Relaxed structures: KYSe2

In KYSe2, every K atom was replaced by H, Li or Rb. Each began in the structure of KYSe2, and the atoms and the lattice relaxed within its symmetry.

KYSe2 (R3m), relaxed in SG4 (VASP):
{"group": "R3m", "cell": {"a": 4.121, "c": 23.189}, "sites": [["K", "3a", 0, 0, 0], ["Se", "3a", 0, 0, 0.5708], ["Se", "3a", 0, 0, 0.7676], ["Y", "3a", 0, 0, 0.1693]]}

HYSe2 (R3m), unstable to distortion according to a learned potential, relaxed in PBEsol (Quantum ESPRESSO):
{"group": "R3m", "cell": {"a": 3.836, "c": 22.135}, "sites": [["H", "3a", 0, 0, 0.0557], ["Se", "3a", 0, 0, 0.561], ["Se", "3a", 0, 0, 0.7325], ["Y", "3a", 0, 0, 0.1585]]}

LiYSe2 (R3m), unstable to distortion according to a learned potential, relaxed in PBEsol (Quantum ESPRESSO):
{"group": "R3m", "cell": {"a": 3.979, "c": 20.364}, "sites": [["Li", "3a", 0, 0, 0.996], ["Se", "3a", 0, 0, 0.5852], ["Se", "3a", 0, 0, 0.7564], ["Y", "3a", 0, 0, 0.1701]]}

LiYSe2 (R3m), unstable to distortion according to a learned potential, relaxed in SG4 (VASP):
{"group": "R3m", "cell": {"a": 3.97, "c": 20.359}, "sites": [["Li", "3a", 0, 0, 0.9965], ["Se", "3a", 0, 0, 0.5853], ["Se", "3a", 0, 0, 0.7559], ["Y", "3a", 0, 0, 0.17]]}

RbYSe2 (R3m), relaxed in r2SCAN (VASP):
{"group": "R3m", "cell": {"a": 4.206, "c": 24.197}, "sites": [["Rb", "3a", 0, 0, 0.9997], ["Se", "3a", 0, 0, 0.2293], ["Se", "3a", 0, 0, 0.4325], ["Y", "3a", 0, 0, 0.8308]]}

RbYSe2 (R3m), relaxed in PBEsol (Quantum ESPRESSO):
{"group": "R3m", "cell": {"a": 4.152, "c": 23.894}, "sites": [["Rb", "3a", 0, 0, 0.9998], ["Se", "3a", 0, 0, 0.2298], ["Se", "3a", 0, 0, 0.432], ["Y", "3a", 0, 0, 0.8308]]}

RbYSe2 (R3m), relaxed in SG4 (VASP):
{"group": "R3m", "cell": {"a": 4.15, "c": 23.983}, "sites": [["Rb", "3a", 0, 0, 0.9998], ["Se", "3a", 0, 0, 0.2296], ["Se", "3a", 0, 0, 0.4322], ["Y", "3a", 0, 0, 0.8308]]}

RbYSe2 (R3m), held on the lattice of KYSe2, relaxed in r2SCAN (VASP):
{"group": "R3m", "cell": {"a": 4.175, "c": 23.319}, "sites": [["Rb", "3a", 0, 0, 0.9997], ["Se", "3a", 0, 0, 0.2308], ["Se", "3a", 0, 0, 0.4311], ["Y", "3a", 0, 0, 0.8307]]}

RbYSe2 (R3m), held on the lattice of KYSe2, relaxed in PBEsol (Quantum ESPRESSO):
{"group": "R3m", "cell": {"a": 4.12, "c": 23.068}, "sites": [["Rb", "3a", 0, 0, 0.9997], ["Se", "3a", 0, 0, 0.2313], ["Se", "3a", 0, 0, 0.4306], ["Y", "3a", 0, 0, 0.8307]]}

RbYSe2 (R3m), held on the lattice of KYSe2, relaxed in SG4 (VASP):
{"group": "R3m", "cell": {"a": 4.121, "c": 23.189}, "sites": [["Rb", "3a", 0, 0, 0.0003], ["Se", "3a", 0, 0, 0.5691], ["Se", "3a", 0, 0, 0.769], ["Y", "3a", 0, 0, 0.1693]]}
